Computed properties of CsCrSe2 (R-3m)

The starting structure is a calculated one from the Alexandria database (agm002207493).

Structure relaxed by PBEsol in the program VASP. Also run on that structure: the hybrid HSE06 (VASP). Relaxed separately: the machine-learned potential PET-OMat-S.

Computing times, on virtual CPUs of a shared Intel Xeon server
Method | k-points | One run
PBEsol (VASP) | 8×8×8 | not given
OFR2 (VASP) | 8×8×8 | not given
r2SCAN (GPAW) | 8×8×8 | 5.6 min on 8 CPUs
HSE06 (VASP) | 5×5×5 | not given
DD-PBE0 (VASP) | 5×5×5 | not given
PET-OMat-S | n/a | under 1 s on 1 CPU
PBEsol+DMFT (w2dynamics) | 10×10×10 | not given
One run is the wall time to compute the 4-atom cell from scratch, at fixed geometry with those k-points, plus any analysis of its bands, orbitals and charges, which differs between methods. One run of DD-PBE0 (VASP) leaves out the run for its permittivity. DMFT's k-points and times are for primitive cells, which can have fewer atoms, and one run covers its bands and all the iterations of its loop.

Bulk CsCrSe2 was computed with parallel spins. At its relaxed geometry under PBEsol, the lower of two antiparallel starts ends within 15 meV per magnetic atom, so the true order is left open.

data_CsCrSe2
_symmetry_space_group_name_H-M 'R-3m'
_symmetry_Int_Tables_number 166
_cell_length_a 3.855
_cell_length_b 3.855
_cell_length_c 23.53
_cell_angle_alpha 90
_cell_angle_beta 90
_cell_angle_gamma 120
loop_
_atom_site_label
_atom_site_fract_x
_atom_site_fract_y
_atom_site_fract_z
Cr1 0 0 0.5
Se1 0 0 0.2206
Cs1 0 0 0

Property | Method and value
Band gap (eV) | PBEsol gives 0.82, HSE06 gives 1.81
Formation energy (eV/atom) | PBEsol gives −0.750, PET-OMat-S gives −0.767
Spin moment per atom (μB) | PBEsol gives 0.75, HSE06 gives 0.75
Volume per atom (Å³) | PBEsol gives 25.24, PET-OMat-S gives 26.85

In PBEsol the valence edge is mainly Cr d and Se p; the conduction edge is mainly Cr d. r2SCAN in the program GPAW disagrees on the formation energy, giving −1.070 eV/atom. Dynamical mean-field theory (PBEsol+DMFT in w2dynamics; U = 4.5 eV and J = 0.7 eV on Cr d; a static U of 3 eV on Se p) describes the paramagnet at 600 K. Such results depend on U and J, and a gap is typically 0.6 eV off. The paramagnet is an insulator, whose states are 52% Cr d just below the gap and 56% just above. It has a gap of about 1.5 eV and unscreened d moments of up to 3.2 μB.

At 0 K, PBEsol finds no imaginary vibration at the zone centre.